Relaxed structures: Ba2PtCu

In Ba2PtCu, every Pt atom was replaced by Ni, Pd or Ir. Each began in the structure of Ba2PtCu, and the atoms and the lattice relaxed within its symmetry.

Ba2PtCu (R3m), relaxed in optPBE-vdW (VASP):
{"group": "R3m", "cell": {"a": 4.558, "c": 24.525}, "sites": [["Ba", "3a", 0, 0, 0.0009], ["Ba", "3a", 0, 0, 0.8375], ["Cu", "3a", 0, 0, 0.2524], ["Pt", "3a", 0, 0, 0.5861]]}

Ba2NiCu (R3m), relaxed in optPBE-vdW (VASP):
{"group": "R3m", "cell": {"a": 4.393, "c": 24.634}, "sites": [["Ba", "3a", 0, 0, 0.0024], ["Ba", "3a", 0, 0, 0.836], ["Cu", "3a", 0, 0, 0.2525], ["Ni", "3a", 0, 0, 0.5861]]}

Ba2PdCu (R3m), relaxed in PBEsol (our DFT code):
{"group": "R3m", "cell": {"a": 4.452, "c": 24.383}, "sites": [["Ba", "3a", 0, 0, 0.0013], ["Ba", "3a", 0, 0, 0.8372], ["Cu", "3a", 0, 0, 0.2524], ["Pd", "3a", 0, 0, 0.5861]]}

Ba2PdCu (R3m), relaxed in optPBE-vdW (VASP):
{"group": "R3m", "cell": {"a": 4.568, "c": 24.548}, "sites": [["Ba", "3a", 0, 0, 0.0021], ["Ba", "3a", 0, 0, 0.8363], ["Cu", "3a", 0, 0, 0.2523], ["Pd", "3a", 0, 0, 0.5862]]}

Ba2IrCu (R3m), relaxed in optPBE-vdW (VASP):
{"group": "R3m", "cell": {"a": 4.447, "c": 24.691}, "sites": [["Ba", "3a", 0, 0, 0.1623], ["Ba", "3a", 0, 0, 0.9991], ["Cu", "3a", 0, 0, 0.7475], ["Ir", "3a", 0, 0, 0.414]]}

Ba2NiCu (R3m), held on the lattice of Ba2PtCu, relaxed in r2SCAN (our DFT code):
{"group": "R3m", "cell": {"a": 4.502, "c": 25.217}, "sites": [["Ba", "3a", 0, 0, 0.8409], ["Ba", "3a", 0, 0, 0.9976], ["Cu", "3a", 0, 0, 0.2525], ["Ni", "3a", 0, 0, 0.586]]}

Ba2NiCu (R3m), held on the lattice of Ba2PtCu, relaxed in PBEsol (our DFT code):
{"group": "R3m", "cell": {"a": 4.446, "c": 24.413}, "sites": [["Ba", "3a", 0, 0, 0.84], ["Ba", "3a", 0, 0, 0.9985], ["Cu", "3a", 0, 0, 0.2525], ["Ni", "3a", 0, 0, 0.586]]}

Ba2NiCu (R3m), held on the lattice of Ba2PtCu, relaxed in optPBE-vdW (VASP):
{"group": "R3m", "cell": {"a": 4.558, "c": 24.522}, "sites": [["Ba", "3a", 0, 0, 0.8384], ["Ba", "3a", 0, 0, 0], ["Cu", "3a", 0, 0, 0.2524], ["Ni", "3a", 0, 0, 0.5861]]}
